Relaxed structures: Sn2HfF8

In a sheet of Sn2HfF8, one Sn atom in 8 was replaced by Ga or Pb. All runs used one cell of 44 atoms, in which the atoms and the in-plane lattice relaxed.

A sheet of Sn2HfF8, relaxed in HSE06:
44
Lattice="12.3384 0.2085 0 -3.3626 11.8732 0 0 0 16.0083" pbc="T T F"
Sn 1.511 3.565 6.478
Sn 7.68 3.669 6.478
Sn -0.17 9.501 6.478
Sn 5.999 9.606 6.478
F -0.376 4.967 6.828
F 5.793 5.071 6.828
F -2.057 10.904 6.828
F 4.112 11.008 6.828
F 0.22 1.642 6.869
F 6.389 1.746 6.869
F 2.979 5.357 6.869
F 9.148 5.461 6.869
F -1.462 7.579 6.869
F 4.707 7.683 6.869
F 1.298 11.293 6.869
F 7.467 11.397 6.869
F 3.139 2.355 7.46
F 9.309 2.459 7.46
F 1.458 8.292 7.46
F 7.627 8.396 7.46
Hf 0 0 8.004
Hf 6.169 0.104 8.004
Hf -1.681 5.937 8.004
Hf 4.488 6.041 8.004
F 1.349 3.686 8.548
F 7.518 3.79 8.548
F -0.333 9.622 8.548
F 5.836 9.727 8.548
F 1.509 0.684 9.14
F 7.678 0.789 9.14
F 4.268 4.399 9.14
F 10.438 4.503 9.14
F -0.173 6.621 9.14
F 5.997 6.725 9.14
F 2.587 10.336 9.14
F 8.756 10.44 9.14
F 4.864 1.074 9.18
F 11.033 1.178 9.18
F 3.183 7.01 9.18
F 9.352 7.115 9.18
Sn 2.977 2.476 9.53
Sn 9.146 2.58 9.53
Sn 1.295 8.413 9.53
Sn 7.465 8.517 9.53

A sheet of Sn2HfF8, relaxed in PBEsol:
44
Lattice="12.2433 0.2187 0 -3.3254 11.7851 0 0 0 16.0083" pbc="T T F"
Sn 1.503 3.541 6.485
Sn 7.624 3.65 6.485
Sn -0.16 9.433 6.485
Sn 5.962 9.543 6.485
F -0.372 4.933 6.808
F 5.75 5.043 6.808
F -2.034 10.826 6.808
F 4.087 10.935 6.808
F 0.2 1.642 6.871
F 6.322 1.752 6.871
F 2.944 5.336 6.871
F 9.066 5.445 6.871
F -1.462 7.535 6.871
F 4.659 7.644 6.871
F 1.282 11.229 6.871
F 7.403 11.338 6.871
F 3.132 2.33 7.44
F 9.254 2.44 7.44
F 1.469 8.223 7.44
F 7.591 8.332 7.44
Hf 0 0 8.004
Hf 6.122 0.109 8.004
Hf -1.663 5.893 8.004
Hf 4.459 6.002 8.004
F 1.327 3.672 8.568
F 7.448 3.781 8.568
F -0.336 9.564 8.568
F 5.786 9.673 8.568
F 1.515 0.666 9.137
F 7.636 0.775 9.137
F 4.259 4.36 9.137
F 10.38 4.469 9.137
F -0.148 6.558 9.137
F 5.974 6.668 9.137
F 2.596 10.252 9.137
F 8.718 10.361 9.137
F 4.831 1.068 9.2
F 10.952 1.178 9.2
F 3.168 6.961 9.2
F 9.29 7.07 9.2
Sn 2.956 2.461 9.523
Sn 9.078 2.57 9.523
Sn 1.293 8.354 9.523
Sn 7.415 8.463 9.523

A sheet of Sn2HfF8, relaxed in r2SCAN:
44
Lattice="11.9675 0.3677 0 -3.1031 11.564 0 0 0 16.0083" pbc="T T F"
Sn 1.552 3.476 6.432
Sn 7.536 3.66 6.432
Sn 0 9.258 6.432
Sn 5.984 9.442 6.432
F -0.307 4.857 6.73
F 5.677 5.041 6.73
F -1.859 10.639 6.73
F 4.125 10.823 6.73
F 0.174 1.671 6.909
F 6.158 1.855 6.909
F 2.883 5.317 6.909
F 8.866 5.501 6.909
F -1.377 7.453 6.909
F 4.606 7.637 6.909
F 1.331 11.099 6.909
F 7.315 11.283 6.909
F 3.125 2.308 7.511
F 9.108 2.492 7.511
F 1.573 8.09 7.511
F 7.557 8.274 7.511
Hf 0 0 8.004
Hf 5.984 0.184 8.004
Hf -1.552 5.782 8.004
Hf 4.432 5.966 8.004
F 1.307 3.658 8.498
F 7.291 3.842 8.498
F -0.244 9.44 8.498
F 5.74 9.624 8.498
F 1.549 0.649 9.1
F 7.533 0.833 9.1
F 4.258 4.295 9.1
F 10.242 4.479 9.1
F -0.002 6.431 9.1
F 5.982 6.615 9.1
F 2.706 10.077 9.1
F 8.69 10.261 9.1
F 4.739 1.108 9.278
F 10.723 1.292 9.278
F 3.188 6.89 9.278
F 9.171 7.074 9.278
Sn 2.88 2.49 9.577
Sn 8.864 2.673 9.577
Sn 1.329 8.272 9.577
Sn 7.312 8.455 9.577

Ga substituting for Sn in a sheet of Sn2HfF8, 1 in 8, spin-polarized, relaxed in HSE06:
44
Lattice="12.2533 0.1952 0 -3.3508 11.7878 0 0 0 16.0083" pbc="T T F"
Sn 1.493 3.54 6.35
Sn 7.637 3.61 6.488
Sn -0.151 9.426 6.488
Sn 5.911 9.557 6.551
F 0.229 1.615 6.801
F -0.367 4.922 6.824
F 5.784 5.002 6.833
F 2.971 5.306 6.801
F -2.019 10.798 6.833
F 6.29 1.784 6.924
F 9.081 5.419 6.853
F -1.466 7.521 6.853
F 4.669 7.596 6.935
F 4.004 10.973 6.946
F 1.209 11.242 6.924
F 7.429 11.311 6.935
F 3.149 2.31 7.22
F 9.233 2.359 7.51
F 1.507 8.258 7.51
F 7.544 8.343 7.492
Hf 0.065 0.026 8.024
Hf -1.673 5.892 7.997
Hf 4.445 5.922 8.024
Hf 6.039 0.163 8.086
F 1.434 3.584 8.438
F 7.513 3.789 8.565
F -0.358 9.492 8.565
F 5.767 9.663 8.621
F 1.654 0.769 9.027
F 4.192 4.185 9.027
F 4.652 1.193 9.15
Ga 2.975 2.439 9.099
F 10.376 4.443 9.132
F -0.157 6.562 9.132
F 11.069 1.214 9.223
F 5.939 6.611 9.177
F 3.134 6.831 9.223
F 9.285 7.05 9.189
F 8.739 10.379 9.177
F 7.5 0.85 9.261
F 2.452 10.353 9.261
Sn 9.097 2.568 9.573
Sn 1.268 8.328 9.573
Sn 7.409 8.443 9.565

Ga substituting for Sn in a sheet of Sn2HfF8, 1 in 8, spin-polarized, relaxed in PBEsol:
44
Lattice="12.1614 0.2079 0 -3.3121 11.7036 0 0 0 16.0083" pbc="T T F"
Sn 1.484 3.519 6.357
Sn 7.587 3.595 6.496
Sn -0.139 9.357 6.496
Sn 5.877 9.499 6.555
F 0.209 1.618 6.805
F -0.362 4.89 6.8
F 5.74 4.985 6.815
F 2.936 5.288 6.805
F -2.003 10.725 6.815
F 6.228 1.785 6.927
F 9.004 5.406 6.855
F -1.463 7.478 6.855
F 4.619 7.565 6.935
F 3.99 10.9 6.919
F 1.202 11.181 6.927
F 7.365 11.261 6.935
F 3.146 2.284 7.198
F 9.18 2.345 7.487
F 1.518 8.193 7.487
F 7.513 8.283 7.472
Hf 0.059 0.027 8.024
Hf -1.652 5.849 7.998
Hf 4.416 5.892 8.024
Hf 6.001 0.163 8.085
F 1.413 3.572 8.46
F 7.444 3.785 8.585
F -0.362 9.44 8.585
F 5.719 9.616 8.639
F 1.647 0.749 9.037
F 4.183 4.163 9.037
Ga 2.959 2.423 9.088
F 10.33 4.411 9.128
F -0.128 6.496 9.128
F 4.637 1.176 9.183
F 10.98 1.221 9.239
F 5.912 6.57 9.176
F 3.114 6.795 9.239
F 9.229 7.008 9.209
F 8.691 10.31 9.176
F 7.475 0.83 9.255
F 2.476 10.263 9.255
Sn 9.032 2.556 9.565
Sn 1.273 8.274 9.565
Sn 7.36 8.396 9.557

Ga substituting for Sn in a sheet of Sn2HfF8, 1 in 8, spin-polarized, relaxed in r2SCAN:
44
Lattice="11.9095 0.3453 0 -3.1078 11.502 0 0 0 16.0083" pbc="T T F"
Sn 1.523 3.465 6.308
Sn 7.507 3.599 6.453
Sn 0.015 9.199 6.453
Sn 5.902 9.405 6.496
F -0.31 4.827 6.723
F 0.184 1.644 6.837
F 5.673 4.974 6.751
F 2.88 5.273 6.837
F -1.831 10.559 6.751
F 4.03 10.796 6.838
F 8.809 5.466 6.889
F -1.397 7.413 6.889
F 6.091 1.88 6.969
F 4.578 7.554 6.964
F 1.252 11.051 6.969
F 7.292 11.207 6.964
F 3.136 2.267 7.265
F 7.485 8.229 7.537
F 9.044 2.387 7.559
F 1.619 8.078 7.559
Hf 0.057 0.027 8.023
Hf 4.391 5.861 8.023
Hf 10.351 6.1 7.992
Hf 5.884 0.225 8.084
F 1.389 3.565 8.401
F 7.303 3.838 8.527
F -0.273 9.326 8.527
F 5.676 9.573 8.563
F 1.664 0.744 9.009
F 4.169 4.115 9.009
Ga 2.895 2.446 9.139
F 10.201 4.42 9.078
F 0.006 6.383 9.078
F 5.921 6.526 9.14
F 8.664 10.218 9.14
F 7.389 0.871 9.225
F 4.553 1.214 9.245
F 2.592 10.1 9.225
F 10.765 1.323 9.306
F 3.135 6.737 9.306
F 9.12 7.014 9.285
Sn 8.843 2.656 9.62
Sn 1.303 8.193 9.62
Sn 7.264 8.393 9.606

Pb substituting for Sn in a sheet of Sn2HfF8, 1 in 8, relaxed in HSE06:
44
Lattice="12.4193 0.1709 0 -3.422 11.9398 0 0 0 16.0083" pbc="T T F"
Sn 1.492 3.59 6.469
Sn 7.712 3.682 6.492
Sn -0.222 9.549 6.492
Sn 6.041 9.609 6.463
F 6.463 1.7 6.847
F -0.464 5.044 6.834
F 4.141 11.02 6.792
F 1.315 11.316 6.847
F 0.248 1.626 6.882
F 5.818 5.071 6.871
F 3.013 5.349 6.882
F 9.145 5.479 6.916
F -1.529 7.658 6.916
F 4.737 7.695 6.85
F -2.099 10.961 6.871
F 7.496 11.409 6.85
F 3.113 2.386 7.325
F 9.369 2.486 7.447
F 1.401 8.307 7.447
F 7.656 8.408 7.463
Hf 4.504 6.071 8.009
Hf 10.679 6.163 8.028
Hf 2.839 11.987 7.965
Hf 8.983 12.101 8.009
F 1.315 3.722 8.522
F 5.859 9.743 8.529
F 7.54 3.74 8.565
F -0.327 9.696 8.565
F 7.767 0.743 9.104
F 11.069 1.137 9.148
F 6.011 6.767 9.143
F 3.184 7.069 9.148
F 2.608 10.344 9.104
F 8.752 10.457 9.143
F 1.444 0.642 9.223
F 4.963 1.012 9.16
F 4.301 4.488 9.223
F 10.459 4.523 9.168
F -0.234 6.676 9.168
F 9.365 7.138 9.206
Pb 3.033 2.445 9.531
Sn 9.203 2.554 9.515
Sn 1.288 8.447 9.515
Sn 7.485 8.535 9.535

Pb substituting for Sn in a sheet of Sn2HfF8, 1 in 8, relaxed in PBEsol:
44
Lattice="12.3146 0.1896 0 -3.3738 11.845 0 0 0 16.0083" pbc="T T F"
Sn 1.482 3.569 6.479
Sn 7.65 3.661 6.498
Sn -0.2 9.481 6.498
Sn 6 9.55 6.472
F -0.44 4.996 6.809
F 5.769 5.045 6.843
F -2.068 10.882 6.843
F 4.118 10.948 6.777
F 0.222 1.632 6.884
F 6.39 1.712 6.858
F 2.972 5.333 6.884
F 9.071 5.462 6.906
F -1.514 7.601 6.906
F 4.684 7.661 6.855
F 1.303 11.25 6.858
F 7.429 11.355 6.855
F 3.113 2.356 7.324
F 9.306 2.466 7.428
F 1.423 8.24 7.428
F 7.621 8.346 7.441
Hf 4.473 6.033 8.007
Hf 10.605 6.129 8.019
Hf 2.832 11.904 7.975
Hf 8.926 12.028 8.007
F 1.293 3.708 8.546
F 7.467 3.744 8.582
F -0.332 9.632 8.582
F 5.809 9.692 8.551
F 7.72 0.735 9.109
F 5.988 6.709 9.137
F 2.621 10.259 9.109
F 8.717 10.382 9.137
F 1.451 0.626 9.215
F 4.924 1.011 9.19
F 10.982 1.147 9.173
F 4.29 4.447 9.215
F 10.404 4.488 9.158
F -0.197 6.606 9.158
F 3.169 7.017 9.173
F 9.308 7.092 9.218
Pb 3.004 2.437 9.53
Sn 9.129 2.554 9.51
Sn 1.287 8.385 9.51
Sn 7.437 8.483 9.525

Pb substituting for Sn in a sheet of Sn2HfF8, 1 in 8, relaxed in r2SCAN:
44
Lattice="12.0414 0.3416 0 -3.1494 11.6272 0 0 0 16.0083" pbc="T T F"
Sn 1.523 3.512 6.437
Sn 7.573 3.686 6.441
Sn -0.046 9.297 6.441
Sn 6.032 9.45 6.412
F 4.167 10.835 6.675
F -0.387 4.931 6.757
F 5.709 5.055 6.76
F -1.895 10.686 6.76
F 0.2 1.656 6.925
F 6.233 1.811 6.863
F 2.918 5.315 6.925
F 4.633 7.661 6.89
F 1.362 11.121 6.863
F 7.34 11.305 6.89
F 8.867 5.525 6.975
F -1.433 7.528 6.975
F 3.104 2.338 7.399
F 9.18 2.536 7.497
F 1.519 8.091 7.497
F 7.59 8.293 7.517
Hf 2.922 11.76 7.944
Hf 4.455 6.004 8.005
Hf 10.437 6.177 8.049
Hf 8.876 11.954 8.005
F 1.268 3.702 8.487
F 7.302 3.789 8.508
F -0.223 9.527 8.508
F 5.762 9.65 8.472
F 7.623 0.794 9.04
F 2.737 10.084 9.04
F 6.007 6.659 9.098
F 8.697 10.28 9.098
F 1.485 0.594 9.18
F 4.841 1.047 9.24
F 4.305 4.391 9.18
F 10.26 4.51 9.151
F -0.059 6.486 9.151
F 10.75 1.253 9.252
F 3.2 6.957 9.252
F 9.181 7.11 9.318
Pb 2.929 2.468 9.6
Sn 8.909 2.647 9.561
Sn 1.335 8.318 9.561
Sn 7.328 8.487 9.582
